Relaxed structures: WSe2

A uniaxial stress strained WSe2 along [0001]. Positive strain is tensile. The atoms and the rest of the lattice relaxed, so that the only stress is the imposed one.

WSe2 (P63/mmc), -1.2% uniaxial strain along [0001], relaxed in PBE+D3(BJ) (VASP):
{"group": "P6_3/mmc", "cell": {"a": 3.283, "c": 12.635}, "sites": [["Se", "4f", "1/3", "2/3", 0.6168], ["W", "2c", "1/3", "2/3", 0.25]]}

WSe2 (P63/mmc), -2.4% uniaxial strain along [0001], relaxed in PBE+D3(BJ) (VASP):
{"group": "P6_3/mmc", "cell": {"a": 3.286, "c": 12.482}, "sites": [["Se", "4f", "1/3", "2/3", 0.6155], ["W", "2c", "1/3", "2/3", 0.25]]}

WSe2 (P63/mmc), -3.6% uniaxial strain along [0001], relaxed in PBE+D3(BJ) (VASP):
{"group": "P6_3/mmc", "cell": {"a": 3.29, "c": 12.328}, "sites": [["Se", "4f", "1/3", "2/3", 0.6142], ["W", "2c", "1/3", "2/3", 0.25]]}

WSe2 (P63/mmc), -3.6% uniaxial strain along [0001], other dimensions held, relaxed in PBE+D3(BJ) (VASP):
{"group": "P6_3/mmc", "cell": {"a": 3.281, "c": 12.328}, "sites": [["Se", "4f", "1/3", "2/3", 0.614], ["W", "2c", "1/3", "2/3", 0.25]]}
